Relaxed structures: HfSnS2Se2

In a sheet of HfSnS2Se2, every Hf atom was replaced by Ti, Ge or Zr. Each began in the structure of HfSnS2Se2, and the atoms and the in-plane lattice relaxed within its symmetry.

A sheet of HfSnS2Se2, relaxed in PBE (GPAW):
6
Lattice="3.7028 0 0 0 6.5715 0 0 0 16.2524" pbc="T T F"
Se 0 4.338 6.487
S 1.851 1.138 6.696
Sn 0 0 8.126
Hf 1.851 3.286 8.126
S 1.851 5.434 9.557
Se 0 2.233 9.766

A sheet of TiSnS2Se2, relaxed in PBE (GPAW):
6
Lattice="3.5649 0 0 0 6.4615 0 0 0 16.2196" pbc="T T F"
Se 0 4.224 6.511
S 1.782 1.221 6.696
Sn 0 0 8.11
Ti 1.782 3.231 8.11
S 1.782 5.241 9.524
Se 0 2.238 9.709

A sheet of GeSnS2Se2, relaxed in PBE (GPAW):
6
Lattice="3.6661 0 0 0 6.3413 0 0 0 16.173" pbc="T T F"
Se 0 4.133 6.525
S 1.833 1.159 6.667
Sn 0 0 8.086
Ge 1.833 3.171 8.086
S 1.833 5.182 9.506
Se 0 2.208 9.648

A sheet of ZrSnS2Se2, relaxed in PBE (GPAW):
6
Lattice="3.6957 0 0 0 6.6141 0 0 0 16.2911" pbc="T T F"
Se 0 4.377 6.494
S 1.848 1.137 6.713
Sn 0 0 8.146
Zr 1.848 3.307 8.146
S 1.848 5.477 9.578
Se 0 2.237 9.797

A sheet of TiSnS2Se2, held on the lattice of HfSnS2Se2, relaxed in PBE (GPAW):
6
Lattice="3.721 0 0 0 6.5458 0 0 0 16.2524" pbc="T T F"
Se 0 4.269 6.571
S 1.861 1.23 6.751
Sn 0 0 8.126
Ti 1.861 3.273 8.126
S 1.861 5.315 9.501
Se 0 2.276 9.682
